Tetragonal Ta5WSn2 from first principles

Ta5WSn2 was derived from Nb3Sn (Pm-3n) by replacing Nb by W, then replacing 83.3% of the W by Ta in an ordered pattern.

Method
Structure relaxed by r2SCAN in the program VASP. Also run on that structure: the hybrid HSE06 (VASP) and RPA@r2SCAN (VASP). Relaxed separately: PBEsol (GPAW).

Computing times, on virtual CPUs of a shared Intel Xeon server
Method | k-points | One run
r2SCAN (VASP) | 7×7×7 | not given
r2SCAN (GPAW) | 7×7×7 | 2.3 min on 6 CPUs
PBEsol (GPAW) | 7×7×7 | 2.6 min on 2 CPUs
r2SCAN-L (VASP) | 7×7×7 | not given
HSE06 (VASP) | 6×6×6 | not given
RPA@r2SCAN (VASP) | n/a | not given
One run is the wall time to compute the 8-atom cell from scratch, at fixed geometry with those k-points, plus any analysis of its bands, orbitals and charges, which differs between methods. HSE06 (VASP) takes its exact exchange from every second k-point along each axis. The RPA's time for a cell covers about twenty starts of its program, on the primitive cell and several k-meshes, which count as one run.

The RPA's numerical error is about 5 meV per atom in a crystal with a clear gap and 15 in one without, or at times three times that, so it doesn't resolve smaller differences. HSE06 tends to make a metal's bands too wide and its moments too large, so a GGA is often nearer to measurement. The density of states is a broadened average over interpolated bands, and can be 20% or more from the value at the Fermi level itself.

Structure
data_Ta5WSn2
_symmetry_space_group_name_H-M 'P-4m2'
_symmetry_Int_Tables_number 115
_cell_length_a 5.262
_cell_length_b 5.262
_cell_length_c 5.266
_cell_angle_alpha 90
_cell_angle_beta 90
_cell_angle_gamma 90
loop_
_atom_site_label
_atom_site_fract_x
_atom_site_fract_y
_atom_site_fract_z
Ta1 0.2495 0 0.2482
Ta2 0.5 0.5 0.5
W1 0.5 0.5 0
Sn1 0 0.5 0.2511

Stability
At 0 K, the machine-learned potential MACE-MPA-0 finds no imaginary vibration in a supercell of 64 atoms. Its r2SCAN energy of mixing from W3Sn and Ta3Sn in the Pm-3n structure is −42 meV/atom. In RPA@r2SCAN (VASP), at the r2SCAN geometry, this crystal's energy of mixing from W3Sn and Ta3Sn in the Pm-3n structure is −43.0 meV/atom. Between two structures, the frozen 4f shell of Ta or W can add up to 5 meV per atom for each 1% by which their volumes differ.

Properties
Property | Method and value
Formation energy (eV/atom) | r2SCAN gives −0.038, PBEsol gives −0.059, RPA@r2SCAN gives −0.078
Volume per atom (Å³) | r2SCAN gives 18.22, PBEsol gives 17.86
Density of states within 0.4 eV of E_F (states/eV per atom) | r2SCAN gives 0.80, HSE06 gives 0.53, PBEsol gives 0.87

It has no band gap in r2SCAN, and the states at the Fermi level are mainly Ta d. It has none in HSE06 either.